Relaxed structures: Ta3TiC4

The outermost plane of Ta on both faces of a (11-20) film of Ta3TiC4 was replaced by V, Nb or W. The film has 40 atoms in its cell. They relaxed, at the in-plane lattice that an earlier step gave it.

A (11-20) film of Ta3TiC4, about 8 Å thick ({110} on the underlying cubic axes), relaxed in PBEsol:
40
Lattice="10.3188 0 0 -0.9427 5.3193 0 0 0 19.238" pbc="T T F"
C 8.896 0.668 6.47
C 6.079 2.029 6.541
C 3.297 3.29 6.541
C 0.48 4.652 6.47
Ti 5.159 0 6.705
Ta 2.375 1.343 6.681
Ta -0.471 2.66 6.666
Ta 7.001 3.976 6.681
Ta 0 0 7.958
C 3.774 0.673 8.047
Ta 7.447 1.336 7.99
C 0.941 1.997 8.035
Ti 4.688 2.66 8.041
C 8.435 3.322 8.035
Ta 1.929 3.983 7.99
C 5.602 4.646 8.047
Ti 5.159 0 9.619
C 8.904 0.661 9.619
Ta 2.347 1.334 9.619
C 6.071 1.979 9.619
Ta -0.471 2.66 9.619
C 3.305 3.34 9.619
Ta 7.029 3.985 9.619
C 0.472 4.658 9.619
C 3.774 0.673 11.191
Ta 7.447 1.336 11.248
C 0.941 1.997 11.203
Ti 4.688 2.66 11.197
C 8.435 3.322 11.203
Ta 1.929 3.983 11.248
C 5.602 4.646 11.191
Ta 0 0 11.28
Ti 5.159 0 12.533
Ta 2.375 1.343 12.557
Ta -0.471 2.66 12.572
Ta 7.001 3.976 12.557
C 6.079 2.029 12.697
C 3.297 3.29 12.697
C 8.896 0.668 12.768
C 0.48 4.652 12.768

A (11-20) film of Ta3TiC4, about 8 Å thick ({110} on the underlying cubic axes), relaxed in r2SCAN:
40
Lattice="10.3188 0 0 -0.9427 5.3193 0 0 0 19.238" pbc="T T F"
C 8.895 0.665 6.449
C 0.481 4.654 6.449
C 6.082 2.025 6.52
C 3.294 3.294 6.52
Ta -0.471 2.66 6.642
Ti 5.159 0 6.678
Ta 2.371 1.346 6.656
Ta 7.005 3.974 6.656
Ta 0 0 7.933
C 3.768 0.673 8.026
Ta 7.446 1.338 7.969
C 0.939 1.997 8.018
Ti 4.688 2.66 8.024
C 8.437 3.322 8.018
Ta 1.93 3.981 7.969
C 5.608 4.646 8.026
Ti 5.159 0 9.619
C 8.905 0.661 9.619
Ta 2.344 1.331 9.619
C 6.076 1.979 9.619
Ta -0.471 2.66 9.619
C 3.3 3.34 9.619
Ta 7.032 3.988 9.619
C 0.471 4.658 9.619
C 3.768 0.673 11.212
C 0.939 1.997 11.22
Ti 4.688 2.66 11.213
C 8.437 3.322 11.22
C 5.608 4.646 11.212
Ta 0 0 11.304
Ta 7.446 1.338 11.269
Ta 1.93 3.981 11.269
Ti 5.159 0 12.56
Ta 2.371 1.346 12.582
Ta -0.471 2.66 12.596
Ta 7.005 3.974 12.582
C 6.082 2.025 12.718
C 3.294 3.294 12.718
C 8.895 0.665 12.789
C 0.481 4.654 12.789

A (11-20) film of Ta3TiC4, about 8 Å thick ({110} on the underlying cubic axes), with V for the outermost Ta, relaxed in PBEsol:
40
Lattice="10.3188 0 0 -0.9427 5.3193 0 0 0 19.2997" pbc="T T F"
C 8.991 0.861 6.563
C 6.12 2.122 6.621
C 3.256 3.197 6.621
C 0.385 4.459 6.563
Ti 5.159 0 6.755
V 2.423 1.478 6.848
V 6.953 3.842 6.848
V -0.471 2.66 6.858
Ta 0 0 7.955
Ta 7.499 1.308 8.028
Ta 1.877 4.011 8.028
C 3.766 0.683 8.058
C 0.951 1.999 8.059
Ti 4.688 2.66 8.109
C 8.425 3.321 8.059
C 5.61 4.636 8.058
Ti 5.159 0 9.65
C 8.919 0.65 9.65
Ta 2.346 1.34 9.65
C 6.092 1.967 9.65
Ta -0.471 2.66 9.65
C 3.284 3.352 9.65
Ta 7.03 3.979 9.65
C 0.457 4.669 9.65
C 3.766 0.683 11.242
C 0.951 1.999 11.241
Ti 4.688 2.66 11.191
C 8.425 3.321 11.241
C 5.61 4.636 11.242
Ta 0 0 11.344
Ta 7.499 1.308 11.271
Ta 1.877 4.011 11.271
V -0.471 2.66 12.442
Ti 5.159 0 12.545
V 2.423 1.478 12.452
V 6.953 3.842 12.452
C 8.991 0.861 12.736
C 6.12 2.122 12.679
C 3.256 3.197 12.679
C 0.385 4.459 12.736

A (11-20) film of Ta3TiC4, about 8 Å thick ({110} on the underlying cubic axes), with V for the outermost Ta, relaxed in r2SCAN:
40
Lattice="10.3188 0 0 -0.9427 5.3193 0 0 0 19.2997" pbc="T T F"
C 8.992 0.861 6.545
C 0.384 4.458 6.545
C 6.122 2.118 6.595
C 3.254 3.202 6.595
Ti 5.159 0 6.723
V 2.426 1.487 6.819
V -0.471 2.66 6.837
V 6.95 3.832 6.819
Ta 0 0 7.923
C 3.763 0.683 8.036
Ta 7.498 1.308 8.007
C 0.951 1.997 8.044
C 8.425 3.322 8.044
Ta 1.878 4.011 8.007
C 5.613 4.636 8.036
Ti 4.688 2.66 8.093
Ti 5.159 0 9.65
C 8.918 0.651 9.65
Ta 2.345 1.337 9.65
C 6.095 1.967 9.65
Ta -0.471 2.66 9.65
C 3.281 3.352 9.65
Ta 7.031 3.982 9.65
C 0.458 4.668 9.65
Ti 4.688 2.66 11.207
C 3.763 0.683 11.263
Ta 7.498 1.308 11.293
C 0.951 1.997 11.255
C 8.425 3.322 11.255
Ta 1.878 4.011 11.293
C 5.613 4.636 11.263
Ta 0 0 11.377
V 2.426 1.487 12.48
V -0.471 2.66 12.463
V 6.95 3.832 12.48
Ti 5.159 0 12.577
C 6.122 2.118 12.705
C 3.254 3.202 12.705
C 8.992 0.861 12.755
C 0.384 4.458 12.755

A (11-20) film of Ta3TiC4, about 8 Å thick ({110} on the underlying cubic axes), with Nb for the outermost Ta, relaxed in PBEsol:
40
Lattice="10.3188 0 0 -0.9427 5.3193 0 0 0 19.2997" pbc="T T F"
C 8.893 0.665 6.508
C 0.483 4.654 6.508
C 6.065 2.003 6.579
C 3.311 3.316 6.579
Ti 5.159 0 6.746
Nb 2.382 1.345 6.704
Nb -0.471 2.66 6.692
Nb 6.994 3.974 6.704
Ta 0 0 7.981
Ta 7.453 1.338 8.019
Ta 1.923 3.981 8.019
C 3.778 0.671 8.086
C 0.944 1.995 8.068
Ti 4.688 2.66 8.076
C 8.432 3.324 8.068
C 5.599 4.648 8.086
Ti 5.159 0 9.65
C 8.904 0.658 9.65
Ta 2.351 1.335 9.65
C 6.073 1.981 9.65
Ta -0.471 2.66 9.65
C 3.303 3.339 9.65
Ta 7.025 3.985 9.65
C 0.472 4.661 9.65
C 3.778 0.671 11.214
C 0.944 1.995 11.232
Ti 4.688 2.66 11.224
C 8.432 3.324 11.232
C 5.599 4.648 11.214
Ta 0 0 11.319
Ta 7.453 1.338 11.281
Ta 1.923 3.981 11.281
Ti 5.159 0 12.553
Nb 2.382 1.345 12.595
Nb -0.471 2.66 12.607
Nb 6.994 3.974 12.595
C 6.065 2.003 12.721
C 3.311 3.316 12.721
C 8.893 0.665 12.792
C 0.483 4.654 12.792

A (11-20) film of Ta3TiC4, about 8 Å thick ({110} on the underlying cubic axes), with Nb for the outermost Ta, relaxed in r2SCAN:
40
Lattice="10.3188 0 0 -0.9427 5.3193 0 0 0 19.2997" pbc="T T F"
C 8.891 0.661 6.485
C 0.485 4.659 6.485
C 6.066 1.995 6.556
C 3.31 3.325 6.556
Ti 5.159 0 6.72
Nb 2.379 1.345 6.676
Nb -0.471 2.66 6.664
Nb 6.997 3.974 6.676
Ta 0 0 7.956
Ta 7.451 1.341 7.998
Ta 1.925 3.978 7.998
C 3.772 0.671 8.067
C 0.943 1.994 8.052
Ti 4.688 2.66 8.06
C 8.433 3.325 8.052
C 5.604 4.648 8.067
Ti 5.159 0 9.65
C 8.906 0.658 9.65
Ta 2.347 1.331 9.65
C 6.078 1.981 9.65
Ta -0.471 2.66 9.65
C 3.299 3.338 9.65
Ta 7.029 3.988 9.65
C 0.47 4.661 9.65
C 3.772 0.671 11.232
C 0.943 1.994 11.247
Ti 4.688 2.66 11.24
C 8.433 3.325 11.247
C 5.604 4.648 11.232
Ta 0 0 11.344
Ta 7.451 1.341 11.302
Ta 1.925 3.978 11.302
Ti 5.159 0 12.579
Nb 2.379 1.345 12.624
Nb -0.471 2.66 12.635
Nb 6.997 3.974 12.624
C 6.066 1.995 12.743
C 3.31 3.325 12.743
C 8.891 0.661 12.815
C 0.485 4.659 12.815

A (11-20) film of Ta3TiC4, about 8 Å thick ({110} on the underlying cubic axes), with W for the outermost Ta, relaxed in PBEsol:
40
Lattice="10.3188 0 0 -0.9427 5.3193 0 0 0 19.2997" pbc="T T F"
C 8.888 0.681 6.469
C 0.488 4.638 6.469
C 6.123 2.159 6.553
C 3.253 3.16 6.553
Ti 5.159 0 6.719
W -0.471 2.66 6.749
W 2.348 1.306 6.789
W 7.028 4.014 6.789
Ta 0 0 7.969
Ta 7.459 1.354 8.005
Ta 1.917 3.965 8.005
C 3.785 0.661 8.079
C 0.932 1.992 8.082
Ti 4.688 2.66 8.053
C 8.444 3.327 8.082
C 5.591 4.659 8.079
Ti 5.159 0 9.65
C 8.91 0.672 9.65
Ta 2.345 1.335 9.65
C 6.081 1.983 9.65
Ta -0.471 2.66 9.65
C 3.295 3.336 9.65
Ta 7.031 3.985 9.65
C 0.466 4.647 9.65
C 3.785 0.661 11.221
C 0.932 1.992 11.218
Ti 4.688 2.66 11.247
C 8.444 3.327 11.218
C 5.591 4.659 11.221
Ta 0 0 11.331
Ta 7.459 1.354 11.294
Ta 1.917 3.965 11.294
W 2.348 1.306 12.511
W 7.028 4.014 12.511
Ti 5.159 0 12.58
W -0.471 2.66 12.551
C 6.123 2.159 12.747
C 3.253 3.16 12.747
C 8.888 0.681 12.83
C 0.488 4.638 12.83

A (11-20) film of Ta3TiC4, about 8 Å thick ({110} on the underlying cubic axes), with W for the outermost Ta, relaxed in r2SCAN:
40
Lattice="10.3188 0 0 -0.9427 5.3193 0 0 0 19.2997" pbc="T T F"
C 8.885 0.675 6.446
C 0.491 4.644 6.446
C 6.126 2.155 6.532
C 3.25 3.164 6.532
Ti 5.159 0 6.689
W -0.471 2.66 6.721
W 2.343 1.308 6.764
W 7.033 4.011 6.764
Ta 0 0 7.941
Ta 7.461 1.357 7.981
Ti 4.688 2.66 8.032
Ta 1.915 3.962 7.981
C 3.781 0.659 8.059
C 0.929 1.991 8.07
C 8.447 3.328 8.07
C 5.595 4.661 8.059
Ti 5.159 0 9.65
C 8.913 0.673 9.65
Ta 2.338 1.332 9.65
C 6.087 1.984 9.65
Ta -0.471 2.66 9.65
C 3.289 3.335 9.65
Ta 7.038 3.987 9.65
C 0.463 4.647 9.65
C 3.781 0.659 11.241
C 0.929 1.991 11.23
C 8.447 3.328 11.23
C 5.595 4.661 11.241
Ta 7.461 1.357 11.319
Ti 4.688 2.66 11.268
Ta 1.915 3.962 11.319
Ta 0 0 11.359
W 2.343 1.308 12.536
W 7.033 4.011 12.536
Ti 5.159 0 12.611
W -0.471 2.66 12.579
C 6.126 2.155 12.767
C 3.25 3.164 12.767
C 8.885 0.675 12.854
C 0.491 4.644 12.854
